Relaxed structures: La12In3Al

In La12In3Al, one La atom in 24 (site 3 of 5) was replaced by Ca, Sr or Y. All runs used one cell of 32 atoms, in which the atoms and the lattice relaxed.

Ca substituting for La (site 3 of 5) in La12In3Al (P4/mmm), 1 in 24, relaxed in r2SCAN:
{"group": "I4mm", "cell": {"a": 7.146, "c": 40.434}, "sites": [["Al", "4b", 0, 0.5, 0.2502], ["Ca", "2a", 0, 0, 0.8739], ["In", "4b", 0, 0.5, 0.1258], ["In", "4b", 0, 0.5, 0.3742], ["In", "4b", 0, 0.5, 0.4999], ["La", "2a", 0, 0, 0.1263], ["La", "2a", 0, 0, 0.2463], ["La", "2a", 0, 0, 0.3733], ["La", "2a", 0, 0, 0.5037], ["La", "2a", 0, 0, 0.6266], ["La", "2a", 0, 0, 0.7502], ["La", "2a", 0, 0, 0.9995], ["La", "8c", 0.2462, 0.2462, 0.4375], ["La", "8c", 0.2471, 0.2471, 0.3101], ["La", "8c", 0.2483, 0.2483, 0.6892], ["La", "8c", 0.2483, 0.2483, 0.0632]]}

Ca substituting for La (site 3 of 5) in La12In3Al (P4/mmm), 1 in 24, relaxed in PBEsol:
{"group": "I4mm", "cell": {"a": 6.994, "c": 39.63}, "sites": [["Al", "4b", 0, 0.5, 0.2501], ["Ca", "2a", 0, 0, 0.874], ["In", "4b", 0, 0.5, 0.1258], ["In", "4b", 0, 0.5, 0.3742], ["In", "4b", 0, 0.5, 0.5], ["La", "2a", 0, 0, 0.1266], ["La", "2a", 0, 0, 0.247], ["La", "2a", 0, 0, 0.3733], ["La", "2a", 0, 0, 0.5033], ["La", "2a", 0, 0, 0.6261], ["La", "2a", 0, 0, 0.7506], ["La", "2a", 0, 0, 0.9991], ["La", "8c", 0.2461, 0.2461, 0.4375], ["La", "8c", 0.2471, 0.2471, 0.3102], ["La", "8c", 0.2478, 0.2478, 0.0631], ["La", "8c", 0.2479, 0.2479, 0.6891]]}

Sr substituting for La (site 3 of 5) in La12In3Al (P4/mmm), 1 in 24, relaxed in r2SCAN:
{"group": "I4mm", "cell": {"a": 7.152, "c": 40.605}, "sites": [["Al", "4b", 0, 0.5, 0.2497], ["In", "4b", 0, 0.5, 0.0004], ["In", "4b", 0, 0.5, 0.1259], ["In", "4b", 0, 0.5, 0.3742], ["La", "2a", 0, 0, 0.126], ["La", "2a", 0, 0, 0.246], ["La", "2a", 0, 0, 0.3727], ["La", "2a", 0, 0, 0.5046], ["La", "2a", 0, 0, 0.6268], ["La", "2a", 0, 0, 0.7504], ["La", "2a", 0, 0, 0.9992], ["La", "8c", 0.2406, 0.2406, 0.4382], ["La", "8c", 0.2441, 0.2441, 0.3093], ["La", "8c", 0.2485, 0.2485, 0.689], ["La", "8c", 0.2487, 0.2487, 0.0634], ["Sr", "2a", 0, 0, 0.8742]]}

Sr substituting for La (site 3 of 5) in La12In3Al (P4/mmm), 1 in 24, relaxed in PBEsol:
{"group": "I4mm", "cell": {"a": 7.003, "c": 39.751}, "sites": [["Al", "4b", 0, 0.5, 0.2497], ["In", "4b", 0, 0.5, 0.0004], ["In", "4b", 0, 0.5, 0.1259], ["In", "4b", 0, 0.5, 0.3742], ["La", "2a", 0, 0, 0.1264], ["La", "2a", 0, 0, 0.2465], ["La", "2a", 0, 0, 0.373], ["La", "2a", 0, 0, 0.504], ["La", "2a", 0, 0, 0.6262], ["La", "2a", 0, 0, 0.7507], ["La", "2a", 0, 0, 0.9989], ["La", "8c", 0.242, 0.242, 0.4382], ["La", "8c", 0.2442, 0.2442, 0.3095], ["La", "8c", 0.2481, 0.2481, 0.6889], ["La", "8c", 0.2481, 0.2481, 0.0633], ["Sr", "2a", 0, 0, 0.8741]]}

Y substituting for La (site 3 of 5) in La12In3Al (P4/mmm), 1 in 24, relaxed in r2SCAN:
{"group": "I4mm", "cell": {"a": 7.103, "c": 40.697}, "sites": [["Al", "4b", 0, 0.5, 0.25], ["In", "4b", 0, 0.5, 0.0001], ["In", "4b", 0, 0.5, 0.1259], ["In", "4b", 0, 0.5, 0.3739], ["La", "2a", 0, 0, 0.0012], ["La", "2a", 0, 0, 0.1272], ["La", "2a", 0, 0, 0.2485], ["La", "2a", 0, 0, 0.3748], ["La", "2a", 0, 0, 0.4997], ["La", "2a", 0, 0, 0.6269], ["La", "2a", 0, 0, 0.7489], ["La", "8c", 0.2429, 0.2429, 0.9369], ["La", "8c", 0.2488, 0.2488, 0.0633], ["La", "8c", 0.2489, 0.2489, 0.8105], ["La", "8c", 0.2498, 0.2498, 0.6894], ["Y", "2a", 0, 0, 0.8729]]}

Y substituting for La (site 3 of 5) in La12In3Al (P4/mmm), 1 in 24, relaxed in PBEsol:
{"group": "I4mm", "cell": {"a": 6.958, "c": 39.821}, "sites": [["Al", "4b", 0, 0.5, 0.25], ["In", "4b", 0, 0.5, 0.1259], ["In", "4b", 0, 0.5, 0.3741], ["In", "4b", 0, 0.5, 0.5], ["La", "2a", 0, 0, 0.0006], ["La", "2a", 0, 0, 0.1264], ["La", "2a", 0, 0, 0.2499], ["La", "2a", 0, 0, 0.374], ["La", "2a", 0, 0, 0.4998], ["La", "2a", 0, 0, 0.6265], ["La", "2a", 0, 0, 0.7495], ["La", "8c", 0.2463, 0.2463, 0.9369], ["La", "8c", 0.2482, 0.2482, 0.8108], ["La", "8c", 0.2497, 0.2497, 0.063], ["La", "8c", 0.25, 0.25, 0.1893], ["Y", "2a", 0, 0, 0.8735]]}
